Crystal record: Zr2TiWS8 (P-3m1)

This crystal was modelled from Zr2TiVS8 (P-3m1; itself made from ZrTiS4 by substitution) by replacing V by W.

How was it computed?
Structure relaxed by r2SCAN+D3(BJ) in the program VASP. Also run on that structure: the hybrid HSE06+D3(BJ) (VASP).

Computing times, on virtual CPUs of a shared AMD EPYC server
Method | k-points | One run
r2SCAN+D3(BJ) (VASP) | 10×10×2 | not given
r2SCAN+D3(BJ) (GPAW) | 10×10×2 | 18 min on 8 CPUs
TASK (VASP) | 10×10×2 | not given
HSE06+D3(BJ) (VASP) | 10×10×2 | not given
One run is the wall time to compute the 12-atom cell from scratch, at fixed geometry with those k-points, plus any analysis of its bands, orbitals and charges, which differs between methods. HSE06+D3(BJ) (VASP) takes its exact exchange from every second k-point along each axis.

A machine-learned potential finds that this structure, once disturbed, distorts and gains at least 31 meV per atom. The formation energy's elemental references include the S8 molecule. HSE06+D3(BJ) tends to make a metal's bands too wide and its moments too large, so a GGA is often nearer to measurement. The density of states is a broadened average over interpolated bands, and can be 20% or more from the value at the Fermi level itself.

Where are the atoms?
data_Zr2TiWS8
_symmetry_space_group_name_H-M 'P-3m1'
_symmetry_Int_Tables_number 164
_cell_length_a 3.503
_cell_length_b 3.503
_cell_length_c 23.112
_cell_angle_alpha 90
_cell_angle_beta 90
_cell_angle_gamma 120
loop_
_atom_site_label
_atom_site_fract_x
_atom_site_fract_y
_atom_site_fract_z
S1 0.6667 0.3333 0.4409
S2 0.6667 0.3333 0.1841
S3 0.3333 0.6667 0.3154
S4 0.3333 0.6667 0.0606
Ti1 0 0 0.5
W1 0 0 0
Zr1 0 0 0.2499

What does the calculation predict?
Property | r2SCAN+D3(BJ) | HSE06+D3(BJ)
Formation energy (eV/atom) | −1.427 | n/a
Volume per atom (Å³) | 20.46 | n/a
Density of states within 0.4 eV of E_F (states/eV per atom) | 0.25 | 0.18

It has no band gap in r2SCAN+D3(BJ), and the states at the Fermi level are mainly W d and Ti d. It has none in HSE06+D3(BJ) either.